Relaxed structures: Fe3Pt

In Fe3Pt, one Pt atom in 8 was replaced by Pd or Ag. All runs used one cell of 32 atoms, in which the atoms and the lattice relaxed.

Fe3Pt (R-3m), spin-polarized, relaxed in r2SCAN:
{"group": "R-3m", "cell": {"a": 8.32, "c": 2.616}, "sites": [["Fe", "9d", 0, 0.5, 0.5], ["Pt", "3b", 0, 0, 0.5]]}

Fe3Pt (R-3m), spin-polarized, relaxed in r2SCAN+rVV10:
{"group": "R-3m", "cell": {"a": 8.291, "c": 2.606}, "sites": [["Fe", "9d", 0, 0.5, 0.5], ["Pt", "3b", 0, 0, 0.5]]}

Pd substituting for Pt in Fe3Pt (R-3m), 1 in 8, spin-polarized, relaxed in r2SCAN:
{"group": "R-3m", "cell": {"a": 8.319, "c": 20.893}, "sites": [["Fe", "9d", 0, 0.5, 0.5], ["Fe", "9e", 0, 0.5, 0], ["Fe", "18h", 0.0001, 0.5, 0.125], ["Fe", "18h", 0.0002, 0.5001, 0.6249], ["Fe", "18h", 0.0003, 0.5002, 0.25], ["Pd", "3b", 0, 0, 0.5], ["Pt", "3a", 0, 0, 0], ["Pt", "6c", 0, 0, 0.1251], ["Pt", "6c", 0, 0, 0.2504], ["Pt", "6c", 0, 0, 0.3757]]}

Pd substituting for Pt in Fe3Pt (R-3m), 1 in 8, spin-polarized, relaxed in PBEsol:
{"group": "R-3m", "cell": {"a": 8.234, "c": 20.597}, "sites": [["Fe", "9d", 0, 0.5, 0.5], ["Fe", "9e", 0, 0.5, 0], ["Fe", "18h", 0.0002, 0.5001, 0.1249], ["Fe", "18h", 0.0003, 0.5002, 0.25], ["Fe", "18h", 0.0004, 0.5002, 0.6249], ["Pd", "3b", 0, 0, 0.5], ["Pt", "3a", 0, 0, 0], ["Pt", "6c", 0, 0, 0.1252], ["Pt", "6c", 0, 0, 0.2505], ["Pt", "6c", 0, 0, 0.3758]]}

Pd substituting for Pt in Fe3Pt (R-3m), 1 in 8, spin-polarized, relaxed in r2SCAN+rVV10:
{"group": "R-3m", "cell": {"a": 8.291, "c": 20.817}, "sites": [["Fe", "9d", 0, 0.5, 0.5], ["Fe", "9e", 0, 0.5, 0], ["Fe", "18h", 0.0001, 0.5001, 0.625], ["Fe", "18h", 0.0002, 0.5001, 0.1249], ["Fe", "18h", 0.0003, 0.5002, 0.75], ["Pd", "3a", 0, 0, 0], ["Pt", "3b", 0, 0, 0.5], ["Pt", "6c", 0, 0, 0.1243], ["Pt", "6c", 0, 0, 0.2496], ["Pt", "6c", 0, 0, 0.3749]]}

Ag substituting for Pt in Fe3Pt (R-3m), 1 in 8, spin-polarized, relaxed in r2SCAN:
{"group": "R-3m", "cell": {"a": 8.34, "c": 20.878}, "sites": [["Ag", "3b", 0, 0, 0.5], ["Fe", "9d", 0, 0.5, 0.5], ["Fe", "9e", 0, 0.5, 0], ["Fe", "18h", 0.0004, 0.5002, 0.2499], ["Fe", "18h", 0.0011, 0.5006, 0.6248], ["Fe", "18h", 0.0034, 0.5017, 0.8753], ["Pt", "3a", 0, 0, 0], ["Pt", "6c", 0, 0, 0.1253], ["Pt", "6c", 0, 0, 0.2511], ["Pt", "6c", 0, 0, 0.3759]]}

Ag substituting for Pt in Fe3Pt (R-3m), 1 in 8, spin-polarized, relaxed in PBEsol:
{"group": "R-3m", "cell": {"a": 8.25, "c": 20.581}, "sites": [["Ag", "3a", 0, 0, 0], ["Fe", "9d", 0, 0.5, 0.5], ["Fe", "9e", 0, 0.5, 0], ["Fe", "18h", 0.0001, 0.5001, 0.7501], ["Fe", "18h", 0.0014, 0.5007, 0.1248], ["Fe", "18h", 0.0032, 0.5016, 0.3754], ["Pt", "3b", 0, 0, 0.5], ["Pt", "6c", 0, 0, 0.1241], ["Pt", "6c", 0, 0, 0.2488], ["Pt", "6c", 0, 0, 0.3745]]}

Ag substituting for Pt in Fe3Pt (R-3m), 1 in 8, spin-polarized, relaxed in r2SCAN+rVV10:
{"group": "R-3m", "cell": {"a": 8.311, "c": 20.799}, "sites": [["Ag", "3b", 0, 0, 0.5], ["Fe", "9d", 0, 0.5, 0.5], ["Fe", "9e", 0, 0.5, 0], ["Fe", "18h", 0.0004, 0.5002, 0.2499], ["Fe", "18h", 0.0011, 0.5006, 0.6248], ["Fe", "18h", 0.0032, 0.5016, 0.8753], ["Pt", "3a", 0, 0, 0], ["Pt", "6c", 0, 0, 0.1254], ["Pt", "6c", 0, 0, 0.2511], ["Pt", "6c", 0, 0, 0.3759]]}
